Monoclinic PtCu2Al2 from first principles

The starting structure is that of Cu (Fm-3m), with 2/5 of the Cu replaced by Al and 1/5 of the Cu replaced by Pt in one ordered arrangement.

Method
We optimised the atoms and lattice with plane-wave PBE, keeping the symmetry. For comparison we relaxed it with the machine-learned potential PET-OMat-S and r2SCAN.

Computing times, on virtual CPUs of a shared Intel Xeon (Granite Rapids) server
Method | k-points | One run
PBE | 11×11×9 | 2.8 min on 1 CPU
r2SCAN | 11×11×9 | 74 s on 2 CPUs
PET-OMat-S | n/a | under 1 s on 1 CPU
One run is the wall time to compute the 5-atom cell from scratch, at fixed geometry with those k-points, plus any analysis of its bands, orbitals and charges, which differs between methods.

The density of states is a broadened average over interpolated bands, and can be 20% or more from the value at the Fermi level itself.

Structure
data_PtCu2Al2
_symmetry_space_group_name_H-M 'C2/m'
_symmetry_Int_Tables_number 12
_cell_length_a 8.064
_cell_length_b 3.815
_cell_length_c 5.87
_cell_angle_alpha 90
_cell_angle_beta 130.69
_cell_angle_gamma 90
loop_
_atom_site_label
_atom_site_fract_x
_atom_site_fract_y
_atom_site_fract_z
Al1 0.409 0 0.2037
Cu1 0.194 0 0.5975
Pt1 0 0 0

Properties
Property | PBE | PET-OMat-S | r2SCAN
Formation energy (eV/atom) | −0.501 | −0.510 | −0.534
Volume per atom (Å³) | 13.69 | 13.61 | 13.30
Bulk modulus (GPa) | 146 | 147 | n/a
Density of states at E_F (states/eV per atom) | 0.30 | n/a | 0.28
Shear modulus (GPa) | 42 | 47 | n/a
Debye temperature from elasticity (K) | 299 | 318 | n/a
Highest phonon at Γ (cm⁻¹) | 304 | 309 | n/a

It has no band gap in PBE.

Stability
At 0 K, PBE finds no imaginary vibration at the zone centre.